Computed properties of WNiGe (P4/nmm)

This crystal was derived from PdNiGe (P4/nmm) by replacing Pd by W.

How was it computed?
The geometry is from PBE (VASP, 500 eV cutoff) under symmetry constraints. Values from the machine-learned potential MACE-MPA-0 follow a separate relaxation.

Computing times, on virtual CPUs of a shared server
Method | k-points | One run
PBE (VASP) | 11×11×7 | 2 min on 1 CPU
TPSS (VASP) | 11×11×7 | 3.7 min on 2 CPUs
MACE-MPA-0 | n/a | under 1 s on 1 CPU
One run is the wall time to compute the 6-atom cell from scratch, at fixed geometry with those k-points, plus any analysis of its bands, orbitals and charges, which differs between methods.

The density of states is a broadened average over interpolated bands, and can be 20% or more from the value at the Fermi level itself. The properties listed below are for a state with no moment on Ni.

Where are the atoms?
The crystal is tetragonal (P4/nmm). Its primitive cell in fractional coordinates:
a, b, c = 3.512, 3.512, 6.722 Å; α, β, γ = 90°, 90°, 90°
Ni 0.5 0.5 0
Ni 0 0 0
Ge 0.5 0 0.2306
Ge 0 0.5 0.7694
W 0.5 0 0.6211
W 0 0.5 0.3789

What does the calculation predict?
Formation energy (eV/atom): PBE gives 0.030, MACE-MPA-0 gives 0.019
Volume per atom (Å³): PBE gives 13.82, MACE-MPA-0 gives 13.39
Density of states at E_F (states/eV per atom): PBE gives 0.38

It has no band gap in PBE, and the states at the Fermi level are mainly Ni d and W d.

What is known of its stability?
At 0 K, MACE-MPA-0 finds it unstable against strain. In PBE it is unstable against its elements.